Relaxed structures: CdHfO3

Films of CdHfO3 with (001) faces were cut to different thicknesses. Each has the bulk's composition, and bare surfaces. Indices refer to the conventional cell of the ordered crystal (C2/m). The in-plane lattice was held at the bulk's, and all atoms relaxed.

CdHfO3 (C2/m), relaxed in PBE (VASP):
{"group": "C2/m", "cell": {"a": 12.215, "b": 3.282, "c": 7.382, "beta": 107.08}, "sites": [["Cd", "4i", 0.1396, 0.5, 0.3461], ["Hf", "4i", 0.1488, 0, 0.8262], ["O", "4i", 0.045, 0.5, 0.8088], ["O", "4i", 0.159, 0, 0.5605], ["O", "4i", 0.2217, 0, 0.125]]}

The (001) surface of CdHfO3 (C2/m), 7.1 Å film, relaxed in PBE (VASP):
10
Lattice="6.3241 0 0 -0.8517 3.1697 0 0 0 18.2925" pbc="T T F"
O 2.186 0.587 6.785
O 4.706 1.265 6.764
Hf 3.072 2.525 7.08
Cd 0.253 1.767 7.808
O 2.916 2.483 8.974
O 0.462 0.124 9.318
Cd 3.126 0.84 10.485
Hf 0.307 0.082 11.212
O 4.997 1.343 11.528
O 1.193 2.02 11.507

The (001) surface of CdHfO3 (C2/m), 14.1 Å film, relaxed in PBE (VASP):
20
Lattice="6.3241 0 0 -0.8517 3.1697 0 0 0 25.3492" pbc="T T F"
O 4.772 1.282 6.849
O 2.235 0.6 6.87
Hf 3.108 2.534 7.124
Cd 0.256 1.768 7.996
O 3.011 2.508 9.019
O 0.699 0.188 9.562
Cd 2.814 0.756 10.38
O 4.738 1.273 11.408
Hf 5.467 3.168 11.444
O 1.031 1.976 11.792
O 0.254 0.068 13.557
O 2.872 0.772 13.941
Hf 1.291 2.046 13.906
Cd 4.795 1.288 14.969
O 0.586 1.857 15.787
O 3.747 2.706 16.33
Cd 1.029 0.277 17.353
Hf 3.65 2.68 18.225
O 2.838 0.762 18.5
O 5.375 1.444 18.479

The (001) surface of CdHfO3 (C2/m), 21.2 Å film, relaxed in PBE (VASP):
30
Lattice="6.3241 0 0 -0.8517 3.1697 0 0 0 32.4059" pbc="T T F"
O 4.788 1.286 6.832
O 2.25 0.605 6.864
Hf 3.125 2.539 7.112
Cd 0.269 1.772 7.985
O 3.04 2.516 9.007
O 0.717 0.193 9.552
Cd 2.832 0.761 10.363
Hf 0.01 0.003 11.434
O 4.755 1.278 11.398
O 1.059 1.984 11.779
O 0.283 0.076 13.539
Hf 1.263 2.039 13.896
O 2.881 0.774 14.028
Cd 4.729 1.271 15.119
O 0.577 1.854 15.769
O 4.087 2.797 16.637
Cd 0.787 0.212 17.287
O 2.635 0.708 18.377
Hf 3.401 2.613 18.51
O 5.233 1.406 18.867
O 3.605 2.668 20.627
O 0.761 0.204 21.007
Hf 5.506 1.48 20.972
Cd 2.684 0.721 22.043
O 4.798 1.289 22.854
O 1.624 2.136 23.399
Cd 4.395 2.88 24.421
Hf 1.539 2.113 25.294
O 3.266 0.877 25.542
O 0.728 0.196 25.574
